BaGeSi (P3m1)

BaGeSi was derived from BaSnSi (P3m1; itself made from BaSi2 by substitution) by replacing Sn by Ge.

We optimised the atoms and lattice with plane-wave PBEsol in VASP, keeping the symmetry. For comparison we relaxed it with the machine-learned potential PET-OMat-S and PW91 (GPAW).

Computing times, on virtual CPUs of a shared server
Method | k-points | One run
PBEsol (VASP) | 11×11×7 | not given
PW91 (GPAW) | 11×11×7 | 51 s on 2 CPUs
PET-OMat-S | n/a | under 1 s on 1 CPU
One run is the wall time to compute the 3-atom cell from scratch, at fixed geometry with those k-points, plus any analysis of its bands, orbitals and charges, which differs between methods.

The density of states is a broadened average over interpolated bands, and can be 20% or more from the value at the Fermi level itself. The Fermi velocity is from interpolated bands, which at times puts it 10 to 20% too low.

{"space_group": "P3m1 (No. 156)", "abc_angstrom": [4.128, 4.128, 5.29], "angles": [90, 90, 120], "sites": [["Si", "1c", 0.6667, 0.3333, 0.4227], ["Ge", "1a", 0, 0, 0.5741], ["Ba", "1b", 0.3333, 0.6667, 0.0032]]}

At 0 K, PBEsol finds no imaginary vibration at the zone centre.

Property | PBEsol | PET-OMat-S | PW91
Formation energy (eV/atom) | −0.457 | −0.408 | −0.422
Volume per atom (Å³) | 26.02 | 27.30 | 27.33
Bulk modulus (GPa) | 51 | 46 | n/a
Density of states at E_F (states/eV per atom) | 0.26 | n/a | 0.22
Shear modulus (GPa) | 33 | 31 | n/a
Debye temperature from elasticity (K) | 284 | 278 | n/a
Highest phonon at Γ (cm⁻¹) | 307 | 292 | n/a
Mean Fermi velocity (10⁵ m/s) | 5.3 | n/a | 4.9

It has no band gap in PBEsol, and the states at the Fermi level are mainly Ba d, Ge p and Si p.